Magnetic moments of Tb2Fe2Cd (P4/mbm)

The starting structure is that of Dy2Ni2Sn (P4/mbm), with Dy replaced by Tb, Ni replaced by Fe, and Sn replaced by Cd.

VASP relaxed the atoms and the lattice in PBE, with PBE PAW potentials (Fe_pv, Cd, Tb_3), a 520 eV cutoff, Gaussian smearing of 0.1 eV and 4×4×7 k-points along the computed cell's own vectors. The spins are collinear and spin–orbit coupling is left out, so no moment has an orbital part. An atom's moment is the part within a sphere round it, so the atoms' moments needn't add up to the cell's. In a test, such moments on V to Ni lay typically 0.2 to 0.4 μB from measured ordered moments. In a test, a search of spin orders like the one below ended with antiparallel spins for three in four known antiferromagnets, and with parallel ones for seven in eight ferromagnets.

Computing times, on virtual CPUs of a shared server
Method | k-points | Work | Runs | Total CPU time
PBE (VASP) | 4×4×7 | 1 cell of 10 atoms, relaxed | 7 | 6 h
A total includes any relaxation, mostly from another method's geometry, and further runs for band edges, spin states, other properties or references, whose cells and meshes can differ.

The 4f electrons of Tb are frozen in the core, as in Tb³⁺, so no computed moment includes theirs. By Hund's rules the free ion has 9 μB, from spin and orbit together, and a crystal's field can lower that. The PBE formation energy is against the pure elements, each relaxed by the same method, and has no fitted corrections. In a test on known compounds, such values lay typically 0.05 eV per atom from measured enthalpies, and over 0.18 in one case of ten. It doesn't show whether the crystal is stable against other compounds.

The crystal is tetragonal (P4/mbm). Its 10-atom cell in POSCAR format:
Tb2Fe2Cd
1.0
7.2143 0 0
0 7.2143 0
0 0 4.017
Fe Cd Tb
4 2 4
Direct
0.8906 0.3906 0
0.1094 0.6094 0
0.3906 0.1094 0
0.6094 0.8906 0
0.5 0.5 0
0 0 0
0.6779 0.1779 0.5
0.3221 0.8221 0.5
0.1779 0.3221 0.5
0.8221 0.6779 0.5

Spin moments in μB, without the 4f electrons of Tb, in the same order of atoms:
PBE: 2.06 2.06 2.06 2.06 −0.03 −0.03 −0.27 −0.27 −0.27 −0.27

Net spin moment of the 10-atom cell, without the 4f electrons of Tb: PBE gives 6.80 μB
Formation energy: PBE gives −0.066 eV/atom
Volume: PBE gives 20.91 Å³ per atom

In PBE the state given has parallel spins, and no gap or one of under 0.1 eV. Its spins started with sizes of 3 μB on Fe. The crystal was first relaxed from a start with parallel spins, and two other patterns of signs were then tried at that geometry. The first state is the one given. The nearest other had antiparallel spins that cancel, and lay 54 meV per atom of Fe above it. An order that wasn't tried may lie lower. The relaxation kept the symmetry of the atoms and their starting spins. Any distortions of under 0.02 Å were then averaged out.